Computed properties of CoSb6Te2 (P-62m)

CoSb6Te2 was modelled from CoAs6Te2 (P-62m; itself made from Sc6FeTe2 by substitution) by replacing As by Sb.

Structure relaxed by LDA in the program VASP. Relaxed separately: the machine-learned potential PET-OMat-S, r2SCAN (our DFT code) and PBE (our DFT code).

Computing times, on virtual CPUs of a shared Intel Xeon (Granite Rapids) server
Method | k-points | One run
LDA (VASP) | 5×5×8 | not given
PBE (our DFT code) | 5×5×8 | 3 min on 2 CPUs
r2SCAN (our DFT code) | 5×5×8 | 98 s on 1 CPU
PET-OMat-S | n/a | under 1 s on 1 CPU
One run is the wall time to compute the 9-atom cell from scratch, at fixed geometry with those k-points, plus any analysis of its bands, orbitals and charges, which differs between methods.

A machine-learned potential finds that this structure, once disturbed, distorts and gains at least 121 meV per atom. The density of states is a broadened average over interpolated bands, and can be 20% or more from the value at the Fermi level itself. The properties listed below are for a state with no moment on Co.

The crystal is hexagonal (P-62m). Its primitive cell in extended XYZ format, in Å:
9
Lattice="8.2178 0 0 -4.1089 7.1168 0 0 0 3.8902" pbc="T T T"
Co 0 0 0
Sb 1.862 0 1.945
Sb 3.178 5.504 1.945
Sb -0.931 1.613 1.945
Sb 5.386 0 0
Sb 1.416 2.452 0
Sb -2.693 4.665 0
Te 0 4.745 1.945
Te 4.109 2.372 1.945

At 0 K, LDA in our DFT code finds it unstable, with imaginary vibration at the zone centre (down to 59i cm⁻¹). In LDA it is unstable against its elements.

Formation energy (eV/atom): LDA gives 0.132, PET-OMat-S gives 0.173, r2SCAN gives 0.283, PBE gives 0.166
Volume per atom (Å³): LDA gives 25.28, PET-OMat-S gives 27.01, r2SCAN gives 27.12, PBE gives 27.34
Density of states at E_F (states/eV per atom): LDA gives 0.64, r2SCAN gives 0.60, PBE gives 0.62
Highest phonon at Γ (cm⁻¹): PET-OMat-S gives 138, r2SCAN gives 138

It has no band gap in LDA, and the states at the Fermi level are mainly Co d and Sb p.